Relaxed structures: Ag3Sn4

Films of Ag3Sn4 with (001) faces were cut to different thicknesses. Each has the bulk's composition, and bare surfaces. The in-plane lattice was held at the bulk's, and all atoms relaxed.

Ag3Sn4 (C2/m), relaxed in PBEsol:
{"group": "C2/m", "cell": {"a": 13.095, "b": 4.388, "c": 5.839, "beta": 108.48}, "sites": [["Ag", "2a", 0, 0, 0], ["Ag", "4i", 0.2157, 0, 0.3329], ["Sn", "4i", 0.061, 0.5, 0.3232], ["Sn", "4i", 0.173, 0, 0.8128]]}

The (001) surface of Ag3Sn4 (C2/m), 5.5 Å film, relaxed in r2SCAN:
7
Lattice="6.9915 -0.0036 0 -1.4023 4.2038 0 0 0 16.6894" pbc="T T F"
Sn 5.309 4.107 6.469
Sn 2.245 3.085 7.107
Ag 4.617 1.54 7.413
Ag 1.761 0.587 8.345
Ag 4.494 3.835 9.277
Sn -0.126 2.294 9.582
Sn 3.802 1.268 10.22

The (001) surface of Ag3Sn4 (C2/m), 5.5 Å film, relaxed in PBEsol:
7
Lattice="6.9042 -0.0108 0 -1.3891 4.1643 0 0 0 16.6894" pbc="T T F"
Sn 5.249 4.065 6.486
Sn 2.178 3.04 7.076
Ag 4.544 1.516 7.431
Ag 1.738 0.58 8.345
Ag 4.447 3.797 9.259
Sn -0.091 2.284 9.614
Sn 3.743 1.249 10.204

The (001) surface of Ag3Sn4 (C2/m), 11.1 Å film, relaxed in r2SCAN:
14
Lattice="6.9915 -0.0036 0 -1.4023 4.2038 0 0 0 22.2362" pbc="T T F"
Ag 3.963 1.322 6.637
Sn 1.539 2.849 6.654
Sn 4.801 3.937 7.26
Ag 1.722 0.574 8.374
Sn 4.272 1.425 9.416
Sn 0.881 2.63 10.128
Ag 5.196 4.069 10.16
Ag 5.676 1.893 12.076
Sn 2.999 3.336 12.108
Sn 1.011 0.337 12.82
Ag 3.56 1.188 13.862
Sn 6.071 2.025 14.977
Ag 1.32 0.44 15.599
Sn 2.341 3.117 15.582

The (001) surface of Ag3Sn4 (C2/m), 11.1 Å film, relaxed in PBEsol:
14
Lattice="6.9042 -0.0108 0 -1.3891 4.1643 0 0 0 22.2362" pbc="T T F"
Ag 3.894 1.299 6.689
Sn 1.457 2.8 6.681
Sn 4.746 3.897 7.262
Ag 1.684 0.562 8.399
Sn 4.185 1.396 9.467
Sn 0.85 2.597 10.136
Ag 5.102 4.016 10.158
Ag 5.627 1.877 12.078
Sn 2.976 3.307 12.101
Sn 1.029 0.343 12.769
Ag 3.531 1.178 13.837
Sn 5.984 1.996 14.974
Ag 1.32 0.44 15.547
Sn 2.368 3.104 15.556

The (001) surface of Ag3Sn4 (C2/m), 16.6 Å film, relaxed in r2SCAN:
21
Lattice="6.9915 -0.0036 0 -1.4023 4.2038 0 0 0 27.7831" pbc="T T F"
Sn 1.555 2.855 6.555
Ag 3.955 1.319 6.663
Sn 4.741 3.917 7.3
Ag 1.669 0.557 8.23
Sn 4.213 1.405 9.465
Sn 0.86 2.623 9.988
Ag 5.244 4.085 10.19
Ag 5.68 1.895 12.05
Sn 2.947 3.319 12.004
Sn 1.009 0.337 12.877
Ag 3.522 1.175 13.892
Sn 6.034 2.013 14.906
Ag 1.363 0.455 15.733
Sn 2.694 3.234 15.779
Ag 0.397 2.468 17.593
Sn 4.78 3.93 17.795
Sn 2.83 0.944 18.318
Ag 5.375 1.793 19.553
Sn 0.9 2.636 20.483
Ag 3.088 1.03 21.12
Sn 4.086 3.699 21.228

The (001) surface of Ag3Sn4 (C2/m), 16.6 Å film, relaxed in PBEsol:
21
Lattice="6.9042 -0.0108 0 -1.3891 4.1643 0 0 0 27.7831" pbc="T T F"
Sn 1.477 2.807 6.637
Ag 3.892 1.298 6.717
Sn 4.704 3.883 7.316
Ag 1.649 0.55 8.32
Sn 4.144 1.382 9.504
Sn 0.822 2.588 10.065
Ag 5.132 4.026 10.206
Ag 5.603 1.869 12.081
Sn 2.926 3.29 12.058
Sn 1.007 0.336 12.841
Ag 3.476 1.16 13.892
Sn 5.946 1.983 14.943
Ag 1.35 0.45 15.702
Sn 2.638 3.194 15.725
Ag 0.432 2.458 17.578
Sn 4.741 3.895 17.718
Sn 2.809 0.937 18.279
Ag 5.304 1.769 19.463
Sn 0.86 2.601 20.467
Ag 3.061 1.021 21.066
Sn 4.087 3.677 21.147
